Relaxed structures: Ti2CN

Biaxial strain was applied to Ti2CN in the (0001) plane. Positive strain is tensile. Indices refer to the conventional cell of the ordered crystal (R-3m). On the cubic axes of the simpler crystal in which C and N aren't told apart, (0001) is of the type {111}. The atoms and the rest of the lattice relaxed, so that the only stress is the imposed one.

Ti2CN (R-3m), +1% biaxial strain in the (0001) plane, relaxed in r2SCAN (VASP):
{"group": "R-3m", "cell": {"a": 3.057, "c": 14.803}, "sites": [["C", "3a", 0, 0, 0], ["N", "3b", 0, 0, 0.5], ["Ti", "6c", 0, 0, 0.2508]]}

Ti2CN (R-3m), +1% biaxial strain in the (0001) plane, relaxed in PBE (GPAW):
{"group": "R-3m", "cell": {"a": 3.063, "c": 14.825}, "sites": [["C", "3a", 0, 0, 0], ["N", "3b", 0, 0, 0.5], ["Ti", "6c", 0, 0, 0.2507]]}

Ti2CN (R-3m), +2% biaxial strain in the (0001) plane, relaxed in r2SCAN (VASP):
{"group": "R-3m", "cell": {"a": 3.087, "c": 14.728}, "sites": [["C", "3b", 0, 0, 0.5], ["N", "3a", 0, 0, 0], ["Ti", "6c", 0, 0, 0.2493]]}

Ti2CN (R-3m), +2% biaxial strain in the (0001) plane, relaxed in PBE (GPAW):
{"group": "R-3m", "cell": {"a": 3.094, "c": 14.746}, "sites": [["C", "3b", 0, 0, 0.5], ["N", "3a", 0, 0, 0], ["Ti", "6c", 0, 0, 0.2493]]}

Ti2CN (R-3m), +3% biaxial strain in the (0001) plane, relaxed in r2SCAN (VASP):
{"group": "R-3m", "cell": {"a": 3.117, "c": 14.654}, "sites": [["C", "3b", 0, 0, 0.5], ["N", "3a", 0, 0, 0], ["Ti", "6c", 0, 0, 0.2493]]}

Ti2CN (R-3m), +3% biaxial strain in the (0001) plane, relaxed in PBE (GPAW):
{"group": "R-3m", "cell": {"a": 3.124, "c": 14.667}, "sites": [["C", "3a", 0, 0, 0], ["N", "3b", 0, 0, 0.5], ["Ti", "6c", 0, 0, 0.2506]]}

Ti2CN (R-3m), +3% biaxial strain in the (0001) plane, other dimensions held, relaxed in r2SCAN (VASP):
{"group": "R-3m", "cell": {"a": 3.117, "c": 14.881}, "sites": [["C", "3b", 0, 0, 0.5], ["N", "3a", 0, 0, 0], ["Ti", "6c", 0, 0, 0.2491]]}

Ti2CN (R-3m), +3% biaxial strain in the (0001) plane, other dimensions held, relaxed in PBE (GPAW):
{"group": "R-3m", "cell": {"a": 3.124, "c": 14.905}, "sites": [["C", "3a", 0, 0, 0], ["N", "3b", 0, 0, 0.5], ["Ti", "6c", 0, 0, 0.2508]]}
